Relaxed structures from a DFT study of Co on Al's site in AlAs (F-43m)

They can include metastable forms, forms that only their symmetry keeps from distorting, and reference structures, such as a clean host or a free molecule. Many lattices were held, and may come from another functional.

A supercell with the defect (31 Al, 32 As and 1 Co atoms, charge -1, net moment 3 μB), relaxed in r2SCAN:
64
Lattice="0 11.3537 0 -11.3537 0 0 0 0 11.3537" pbc="T T T"
Al -5.677 0.001 0
Co 0 0 0
Al -8.535 2.819 0.022
Al -5.676 5.677 0
Al 0 5.678 0
Al -2.818 8.536 0.022
As -9.965 1.39 1.39
As -4.251 1.418 1.418
As -7.097 4.257 1.417
As -1.419 4.251 1.419
As -9.936 7.103 1.419
As -4.258 7.096 1.417
As -7.103 9.935 1.419
As -1.39 9.963 1.39
Al -8.535 0.024 2.818
Al -11.331 2.819 2.818
Al -5.675 2.834 2.834
Al -8.519 5.678 2.834
Al -2.834 5.676 2.834
Al -5.678 8.52 2.833
Al -0.022 8.536 2.818
Al -2.818 11.332 2.818
As -7.097 1.416 4.258
As -1.418 1.418 4.251
As -9.937 4.257 4.258
As -4.257 4.256 4.257
As -7.098 7.097 4.257
As -1.417 7.096 4.258
As -9.936 9.935 4.251
As -4.258 9.936 4.258
Al -5.676 0 5.676
Al 0 0.001 5.676
Al -8.519 2.834 5.678
Al -2.834 2.834 5.675
Al -5.676 5.677 5.676
Al 0 5.677 5.677
Al -8.519 8.52 5.675
Al -2.833 8.52 5.677
As -9.936 1.418 7.103
As -4.258 1.416 7.097
As -7.098 4.256 7.098
As -1.417 4.257 7.097
As -9.937 7.096 7.097
As -4.257 7.097 7.098
As -7.097 9.936 7.097
As -1.419 9.935 7.103
Al -2.818 0.024 8.535
Al -5.678 2.834 8.519
Al -0.022 2.819 8.535
Al -8.519 5.676 8.519
Al -2.834 5.678 8.519
Al -11.331 8.536 8.535
Al -5.675 8.52 8.519
Al -8.535 11.332 8.535
As -7.103 1.418 9.936
As -9.936 4.251 9.936
As -4.258 4.257 9.937
As -7.097 7.096 9.937
As -1.419 7.103 9.936
As -4.251 9.935 9.936
As -1.39 1.389 9.965
As -9.964 9.964 9.964
Al -2.818 2.819 11.331
Al -8.535 8.536 11.331

A supercell with the defect (107 Al, 108 As and 1 Co atoms, charge -1, net moment 3 μB), relaxed in r2SCAN:
216
Lattice="0 17.0306 0 -17.0306 0 0 0 0 17.0306" pbc="T T T"
Al -11.366 0 0
Al -5.664 0 0
Co 0.001 0.001 -0.001
Al -14.214 2.817 0.025
Al -8.515 2.836 0
Al -11.356 5.675 0.002
Al -5.675 5.675 -0.001
Al 0 5.665 0
Al -14.195 8.515 0
Al -8.515 8.516 0
Al -2.836 8.516 0
Al -11.355 11.356 -0.001
Al -5.674 11.356 0.002
Al 0 11.366 0
Al -8.515 14.195 0
Al -2.816 14.215 0.024
As -15.641 1.389 1.39
As -9.937 1.418 1.419
As -4.248 1.418 1.418
As -1.418 4.248 1.418
As -12.773 4.257 1.416
As -7.095 4.256 1.42
As -15.613 7.093 1.419
As -9.934 7.096 1.419
As -4.256 7.095 1.42
As -12.775 9.936 1.42
As -7.096 9.934 1.419
As -1.418 9.937 1.418
As -15.612 12.783 1.418
As -9.936 12.774 1.42
As -4.257 12.774 1.415
As -12.783 15.612 1.418
As -7.093 15.612 1.418
As -1.388 15.642 1.388
Al -14.214 0.024 2.817
Al -8.515 0 2.836
Al -17.006 2.817 2.817
Al -11.359 2.838 2.838
Al -5.668 2.831 2.831
Al -14.192 5.672 2.838
Al -8.515 5.675 2.837
Al -2.831 5.669 2.831
Al -11.355 8.516 2.837
Al -5.675 8.515 2.837
Al 0 8.516 2.836
Al -14.199 11.362 2.831
Al -8.515 11.356 2.837
Al -2.837 11.36 2.837
Al -11.362 14.199 2.831
Al -5.671 14.193 2.837
Al -0.024 14.215 2.816
Al -2.816 17.006 2.816
As -1.418 1.418 4.248
As -15.612 15.612 4.248
As -12.773 1.416 4.258
As -7.095 1.42 4.256
As -15.615 4.257 4.258
As -9.935 4.257 4.257
As -4.256 4.256 4.256
As -12.773 7.096 4.257
As -7.095 7.096 4.257
As -1.42 7.095 4.256
As -15.611 9.936 4.256
As -9.935 9.935 4.257
As -4.257 9.935 4.257
As -12.775 12.775 4.256
As -7.096 12.774 4.257
As -1.415 12.774 4.257
As -9.936 15.611 4.256
As -4.257 15.615 4.257
Al -11.355 0.002 5.675
Al -5.674 -0.002 5.674
Al 0 0 5.664
Al -14.193 2.838 5.672
Al -8.514 2.837 5.675
Al -2.831 2.831 5.668
Al -11.355 5.676 5.676
Al -5.674 5.674 5.674
Al 0.001 5.675 5.675
Al -14.193 8.516 5.675
Al -8.515 8.516 5.676
Al -2.837 8.515 5.675
Al -11.356 11.357 5.674
Al -5.676 11.355 5.676
Al -0.002 11.356 5.674
Al -14.199 14.199 5.668
Al -8.515 14.194 5.675
Al -2.837 14.193 5.671
As -15.612 1.418 7.094
As -9.934 1.419 7.097
As -4.256 1.42 7.095
As -12.774 4.257 7.096
As -7.096 4.257 7.096
As -1.42 4.256 7.095
As -15.611 7.096 7.097
As -9.935 7.096 7.096
As -4.257 7.096 7.095
As -12.773 9.935 7.096
As -7.096 9.935 7.096
As -1.419 9.934 7.096
As -15.611 12.774 7.095
As -9.935 12.773 7.095
As -4.257 12.774 7.096
As -12.775 15.611 7.095
As -7.096 15.612 7.096
As -1.418 15.612 7.093
Al -14.195 0 8.515
Al -8.515 0 8.515
Al -2.836 0 8.515
Al -11.356 2.837 8.516
Al -5.675 2.837 8.514
Al 0 2.836 8.515
Al -14.194 5.675 8.516
Al -8.515 5.676 8.515
Al -2.837 5.675 8.515
Al -11.355 8.515 8.515
Al -5.676 8.516 8.515
Al 0 8.516 8.515
Al -14.193 11.356 8.514
Al -8.515 11.355 8.515
Al -2.837 11.356 8.515
Al -11.355 14.193 8.515
Al -5.675 14.194 8.515
Al 0 14.195 8.515
As -12.775 1.419 9.936
As -7.097 1.419 9.934
As -1.419 1.418 9.937
As -15.611 4.256 9.936
As -9.935 4.257 9.935
As -4.257 4.257 9.935
As -12.773 7.095 9.935
As -7.096 7.096 9.935
As -1.419 7.096 9.934
As -15.611 9.934 9.934
As -9.935 9.934 9.935
As -4.257 9.935 9.935
As -12.773 12.773 9.935
As -7.095 12.773 9.935
As -1.42 12.774 9.936
As -15.613 15.612 9.937
As -9.934 15.611 9.934
As -4.256 15.611 9.936
Al -5.675 0.001 11.355
Al 0 0 11.366
Al -14.2 2.831 11.363
Al -8.516 2.837 11.356
Al -2.838 2.838 11.359
Al -11.357 5.674 11.357
Al -5.676 5.676 11.355
Al -0.002 5.675 11.356
Al -14.194 8.514 11.356
Al -8.515 8.515 11.355
Al -2.837 8.516 11.355
Al -11.355 11.354 11.355
Al -5.674 11.357 11.356
Al 0.001 11.356 11.355
Al -14.193 14.193 11.359
Al -8.515 14.193 11.355
Al -2.831 14.199 11.362
Al -11.356 17.029 11.356
As -15.613 1.418 12.784
As -9.936 1.419 12.775
As -4.258 1.416 12.773
As -12.775 4.255 12.775
As -7.097 4.257 12.774
As -1.416 4.257 12.773
As -15.611 7.094 12.775
As -9.935 7.095 12.773
As -4.257 7.096 12.773
As -12.774 9.934 12.774
As -7.096 9.935 12.773
As -1.42 9.936 12.774
As -15.615 12.773 12.773
As -9.935 12.773 12.773
As -4.256 12.775 12.775
As -12.773 15.614 12.773
As -7.095 15.611 12.774
As -1.418 15.612 12.783
Al -8.515 0 14.195
Al -2.817 0.024 14.214
Al -11.363 2.831 14.2
Al -5.672 2.838 14.193
Al -0.025 2.817 14.214
Al -14.2 5.668 14.2
Al -8.516 5.675 14.194
Al -2.838 5.672 14.192
Al -11.356 8.514 14.194
Al -5.675 8.516 14.193
Al 0 8.515 14.195
Al -14.193 11.359 14.193
Al -8.514 11.356 14.193
Al -2.831 11.362 14.199
Al -17.006 14.214 14.214
Al -11.359 14.193 14.193
Al -5.668 14.199 14.199
Al -14.214 17.006 14.214
As -12.784 1.418 15.613
As -7.094 1.418 15.612
As -1.39 1.389 15.641
As -15.613 4.247 15.613
As -9.936 4.256 15.611
As -4.258 4.257 15.615
As -12.775 7.094 15.611
As -7.097 7.096 15.611
As -1.419 7.093 15.613
As -15.612 9.937 15.612
As -9.934 9.934 15.611
As -4.256 9.936 15.611
As -12.773 12.773 15.615
As -7.095 12.774 15.611
As -1.418 12.783 15.612
As -15.641 15.641 15.641
As -9.937 15.612 15.613
As -4.248 15.612 15.612
Al -2.817 2.817 17.006
Al -14.214 14.214 17.006

A supercell with the defect (31 Al, 32 As and 1 Co atoms, charge -1, net moment 3 μB), relaxed in HSE06 with r2SCAN's correction to the forces for the k-mesh:
64
Lattice="0 11.3524 0 -11.3524 0 0 0 0 11.3524" pbc="T T T"
Al -5.676 0.001 0
Al -8.529 2.824 0.023
Al 0 5.677 0
Al -2.825 8.528 0.023
Co -0.001 11.351 0.002
As -9.946 1.407 1.408
As -4.25 1.418 1.418
As -1.418 4.25 1.418
As -7.093 4.259 1.418
As -9.934 7.102 1.418
As -4.261 7.091 1.418
As -7.103 9.934 1.418
As -1.411 9.941 1.411
Al -8.528 0.026 2.823
Al -11.327 2.825 2.823
Al -5.674 2.834 2.833
Al -8.518 5.678 2.833
Al -2.833 5.675 2.833
Al -5.678 8.519 2.833
Al -0.023 8.528 2.825
Al -2.824 11.329 2.824
As -7.093 1.417 4.26
As -1.418 1.418 4.25
As -9.935 4.259 4.26
As -4.257 4.256 4.257
As -7.097 7.096 4.257
As -1.418 7.091 4.261
As -9.934 9.934 4.25
As -4.261 9.934 4.261
Al -5.676 0.001 5.676
Al 0.001 0.001 5.676
Al -8.518 2.835 5.677
Al -2.833 2.834 5.674
Al -11.351 5.676 5.676
Al -5.676 5.677 5.676
Al -8.518 8.519 5.674
Al -2.833 8.519 5.678
As -9.935 1.418 7.103
As -4.26 1.417 7.093
As -7.097 4.256 7.097
As -1.418 4.259 7.093
As -9.935 7.093 7.093
As -4.257 7.096 7.097
As -7.093 9.935 7.093
As -1.419 9.934 7.103
Al -2.823 0.026 8.528
Al -5.677 2.835 8.518
Al -0.024 2.824 8.529
Al -8.518 5.676 8.518
Al -2.833 5.678 8.518
Al -11.327 8.53 8.528
Al -5.674 8.519 8.518
Al -8.528 11.329 8.528
As -7.103 1.418 9.935
As -1.408 1.407 9.946
As -9.935 4.251 9.935
As -4.26 4.259 9.935
As -7.093 7.092 9.935
As -1.418 7.102 9.934
As -9.945 9.945 9.945
As -4.25 9.935 9.934
Al -2.823 2.825 11.327
Al -8.528 8.53 11.327
Al -5.676 5.676 11.351

A supercell with the defect (31 Al, 32 As and 1 Co atoms, charge -1, net moment 3 μB), relaxed in PBEsol with r2SCAN's correction to the forces for the k-mesh:
64
Lattice="0 11.3638 0 -11.3638 0 0 0 0 11.3638" pbc="T T T"
Al -5.682 0.001 -0.001
Al -8.551 2.813 0.025
Al -5.681 5.683 0.002
Al 0.001 5.683 -0.001
Al -2.811 8.553 0.021
As -10.007 1.358 1.361
As -4.254 1.419 1.419
As -7.108 4.256 1.418
As -1.42 4.254 1.419
As -9.945 7.11 1.42
As -4.256 7.108 1.416
As -7.11 9.945 1.42
As -1.355 10.009 1.355
Al -8.549 0.024 2.813
Al -11.341 2.815 2.813
Al -5.681 2.836 2.836
Al -8.527 5.683 2.836
Al -2.835 5.683 2.835
Al -5.681 8.529 2.835
Al -0.021 8.553 2.811
Al -2.81 11.343 2.81
As -7.107 1.416 4.259
As -1.419 1.419 4.254
As -9.947 4.257 4.259
As -4.26 4.26 4.26
As -7.103 7.104 4.26
As -1.416 7.108 4.256
As -9.945 9.945 4.254
As -4.255 9.948 4.255
Al 0.001 0.001 5.682
Al -8.528 2.835 5.684
Al -2.836 2.836 5.681
Al -5.682 5.682 5.682
Al -0.002 5.683 5.681
Al -8.527 8.528 5.681
Al -2.835 8.529 5.681
Al -5.681 11.361 5.681
As -9.946 1.418 7.113
As -4.259 1.416 7.107
As -7.105 4.259 7.105
As -1.418 4.256 7.108
As -9.947 7.105 7.107
As -4.26 7.104 7.103
As -7.108 9.946 7.108
As -1.42 9.945 7.11
Al -2.813 0.024 8.549
Al -5.684 2.835 8.528
Al -8.528 5.68 8.528
Al -2.836 5.683 8.527
Al -5.681 8.528 8.527
Al -11.341 8.551 8.549
Al -0.025 2.813 8.551
Al -8.551 11.339 8.551
As -7.113 1.418 9.946
As -9.946 4.252 9.946
As -4.259 4.257 9.947
As -7.107 7.105 9.948
As -1.42 7.11 9.944
As -4.254 9.945 9.945
As -1.361 1.358 10.007
As -10.006 10.003 10.006
Al -2.813 2.815 11.341
Al -8.549 8.551 11.341
Co -11.362 0.002 11.362
